Trigonal BaSnF2Cl2 from first principles

The starting structure is that of BaSnF4 (R-3m), with 1/2 of the F replaced by Cl in one ordered arrangement.

Method
We optimised the atoms and lattice with plane-wave PBE in GPAW, keeping the symmetry. We then ran the hybrid HSE06@PBE (GPAW) on the result. For comparison we relaxed it with the machine-learned potential PET-MAD-S 1.6.

Computing times, on virtual CPUs of a shared server
Method | k-points | One run
PBE (GPAW) | 7×7×7 | 4 min on 4 CPUs
LAK (VASP) | 7×7×7 | not given
HSE06@PBE (GPAW) | 4×4×4 | 16 min on 2 CPUs
PET-MAD-S 1.6 | n/a | under 1 s on 1 CPU
One run is the wall time to compute the 6-atom cell from scratch, at fixed geometry with those k-points, plus any analysis of its bands, orbitals and charges, which differs between methods.

A machine-learned potential finds that this structure, once disturbed, distorts and gains at least 30 meV per atom. The HSE06@PBE k-mesh misses a band edge, which was reached by a step of 0.10 eV along the PBE bands.

Structure
data_BaSnF2Cl2
_symmetry_space_group_name_H-M 'R3m'
_symmetry_Int_Tables_number 160
_cell_length_a 4.34
_cell_length_b 4.34
_cell_length_c 29.075
_cell_angle_alpha 90
_cell_angle_beta 90
_cell_angle_gamma 120
loop_
_atom_site_label
_atom_site_fract_x
_atom_site_fract_y
_atom_site_fract_z
F1 0 0 0.1363
F2 0 0 0.6345
Cl1 0 0 0.3845
Cl2 0 0 0.8756
Sn1 0 0 0.4841
Ba1 0 0 0.985

Properties
Property | Method and value
Band gap (eV) | PBE gives 3.32, HSE06@PBE gives 4.32
Formation energy (eV/atom) | PBE gives −2.361, PET-MAD-S 1.6 gives −2.580
Volume per atom (Å³) | PBE gives 26.34, PET-MAD-S 1.6 gives 25.46

In PBE the gap is indirect; the valence edge is mainly Sn s, Cl p and F p; the conduction edge is mainly Sn p.

Stability
At 0 K, PET-MAD-S 1.6 finds it unstable, with imaginary vibration at the zone centre (down to 89i cm⁻¹).